Relaxed structures: GaAl6Sb3As4

In GaAl6Sb3As4, every Ga atom was replaced by B or In. Each began in the structure of GaAl6Sb3As4, and the atoms and the lattice relaxed within its symmetry.

GaAl6Sb3As4 (C2/m), relaxed in r2SCAN (our DFT code):
{"group": "C2/m", "cell": {"a": 12.828, "b": 3.793, "c": 11.874, "beta": 93.03}, "sites": [["Al", "4i", 0.0469, 0.5, 0.7529], ["Al", "4i", 0.1476, 0, 0.0885], ["Al", "4i", 0.2212, 0.5, 0.3719], ["As", "4i", 0.0855, 0, 0.2886], ["As", "4i", 0.1451, 0.5, 0.571], ["Ga", "2c", 0, 0, 0.5], ["Sb", "2b", 0, 0.5, 0], ["Sb", "4i", 0.1947, 0, 0.8574]]}

GaAl6Sb3As4 (C2/m), relaxed in SOGGA (VASP):
{"group": "C2/m", "cell": {"a": 12.7, "b": 3.746, "c": 11.808, "beta": 92.29}, "sites": [["Al", "4i", 0.0435, 0.5, 0.7534], ["Al", "4i", 0.1497, 0, 0.09], ["Al", "4i", 0.2237, 0.5, 0.3709], ["As", "4i", 0.0897, 0, 0.292], ["As", "4i", 0.142, 0.5, 0.5696], ["Ga", "2c", 0, 0, 0.5], ["Sb", "2b", 0, 0.5, 0], ["Sb", "4i", 0.1906, 0, 0.8572]]}

BAl6Sb3As4 (C2/m), unstable to distortion according to a learned potential, relaxed in PBEsol (our DFT code):
{"group": "C2/m", "cell": {"a": 12.548, "b": 3.667, "c": 11.719, "beta": 92.48}, "sites": [["Al", "4i", 0.0424, 0.5, 0.7516], ["Al", "4i", 0.1462, 0, 0.1015], ["Al", "4i", 0.2323, 0.5, 0.3742], ["As", "4i", 0.089, 0, 0.3094], ["As", "4i", 0.1192, 0.5, 0.5556], ["B", "2c", 0, 0, 0.5], ["Sb", "2b", 0, 0.5, 0], ["Sb", "4i", 0.1882, 0, 0.8598]]}

BAl6Sb3As4 (C2/m), unstable to distortion according to a learned potential, relaxed in HSE06 (our DFT code):
{"group": "C2/m", "cell": {"a": 12.651, "b": 3.649, "c": 11.879, "beta": 94.11}, "sites": [["Al", "4i", 0.043, 0.5, 0.7456], ["Al", "4i", 0.1487, 0, 0.0981], ["Al", "4i", 0.2283, 0.5, 0.3756], ["As", "4i", 0.0933, 0, 0.2977], ["As", "4i", 0.119, 0.5, 0.5555], ["B", "2c", 0, 0, 0.5], ["Sb", "2b", 0, 0.5, 0], ["Sb", "4i", 0.1845, 0, 0.863]]}

InAl6Sb3As4 (C2/m), relaxed in PBEsol (our DFT code):
{"group": "C2/m", "cell": {"a": 12.862, "b": 3.798, "c": 11.931, "beta": 92.43}, "sites": [["Al", "4i", 0.0481, 0.5, 0.7566], ["Al", "4i", 0.1496, 0, 0.084], ["Al", "4i", 0.216, 0.5, 0.369], ["As", "4i", 0.086, 0, 0.283], ["As", "4i", 0.1528, 0.5, 0.5764], ["In", "2c", 0, 0, 0.5], ["Sb", "2b", 0, 0.5, 0], ["Sb", "4i", 0.1955, 0, 0.856]]}

InAl6Sb3As4 (C2/m), relaxed in SOGGA (VASP):
{"group": "C2/m", "cell": {"a": 12.817, "b": 3.779, "c": 11.901, "beta": 92.16}, "sites": [["Al", "4i", 0.0469, 0.5, 0.7566], ["Al", "4i", 0.1504, 0, 0.0839], ["Al", "4i", 0.216, 0.5, 0.369], ["As", "4i", 0.0872, 0, 0.2835], ["As", "4i", 0.1521, 0.5, 0.5762], ["In", "2c", 0, 0, 0.5], ["Sb", "2b", 0, 0.5, 0], ["Sb", "4i", 0.1942, 0, 0.8554]]}

InAl6Sb3As4 (C2/m), relaxed in HSE06 (our DFT code):
{"group": "C2/m", "cell": {"a": 12.909, "b": 3.804, "c": 11.976, "beta": 92.58}, "sites": [["Al", "4i", 0.0485, 0.5, 0.7553], ["Al", "4i", 0.1493, 0, 0.0852], ["Al", "4i", 0.2166, 0.5, 0.3694], ["As", "4i", 0.0851, 0, 0.2826], ["As", "4i", 0.1531, 0.5, 0.5767], ["In", "2c", 0, 0, 0.5], ["Sb", "2b", 0, 0.5, 0], ["Sb", "4i", 0.1949, 0, 0.8584]]}
